Nb6CuP2 (P-62m)

This crystal was built from Zr6CuP2 (P-62m) by replacing Zr by Nb.

Structure relaxed by PBEsol in our DFT code. Relaxed separately: the hybrid HSE06 (our DFT code), the machine-learned potential PET-MAD-S 1.6 and r2SCAN (our DFT code).

Computing times, on virtual CPUs of a shared AMD EPYC server
Method | k-points | One run
PBEsol (our DFT code) | 5×5×9 | 24 s on 1 CPU
r2SCAN (our DFT code) | 5×5×9 | 27 s on 1 CPU
TM (VASP) | 5×5×9 | not given
HSE06 (our DFT code) | 5×5×9 | 73 s on 4 CPUs
PET-MAD-S 1.6 | n/a | under 1 s on 1 CPU
PBEsol+DMFT (w2dynamics) | 12×6×6 | not given
One run is the wall time to compute the 9-atom cell from scratch, at fixed geometry with those k-points, plus any analysis of its bands, orbitals and charges, which differs between methods. DMFT's k-points and times are for primitive cells, which can have fewer atoms, and one run covers its bands and all the iterations of its loop.

The formation energy's elemental references include orthorhombic P. HSE06 tends to make a metal's bands too wide and its moments too large, so a GGA is often nearer to measurement. The density of states is a broadened average over interpolated bands, and can be 20% or more from the value at the Fermi level itself.

{"space_group": "P-62m (No. 189)", "abc_angstrom": [6.818, 6.818, 3.497], "angles": [90, 90, 120], "sites": [["P", "2d", 0.3333, 0.6667, 0.5], ["Cu", "1a", 0, 0, 0], ["Nb", "3f", 0, 0.4188, 0], ["Nb", "3g", 0, 0.7431, 0.5]]}

At 0 K, PBEsol finds it unstable, with imaginary vibration at the zone centre (down to 71i cm⁻¹).

Property | PBEsol | HSE06 | PET-MAD-S 1.6 | r2SCAN
Formation energy (eV/atom) | −0.476 | −0.514 | −0.530 | −0.485
Volume per atom (Å³) | 15.64 | 15.81 | 16.01 | 16.01
Bulk modulus (GPa) | 208 | n/a | 190 | n/a
Density of states at E_F (states/eV per atom) | 0.80 | 0.61 | n/a | 0.78
Shear modulus (GPa) | 55 | n/a | 84 | n/a
Debye temperature from elasticity (K) | 350 | n/a | 431 | n/a
Highest phonon at Γ (cm⁻¹) | 367 | 371 | 360 | 359

It has no band gap in PBEsol, and the states at the Fermi level are mainly Nb d. It has none in HSE06 either. Dynamical mean-field theory (PBEsol+DMFT in w2dynamics; U = 9.4 eV and J = 0.98 eV on Cu d; U = 3 eV and J = 0.48 eV on Nb d; a static U of 2 eV on P p) describes the paramagnet at 600 K. Such results depend on U and J, and some true Mott insulators stay metals. The paramagnet is a Fermi liquid. It has a mass enhancement of 1.1 and no large unscreened d moment.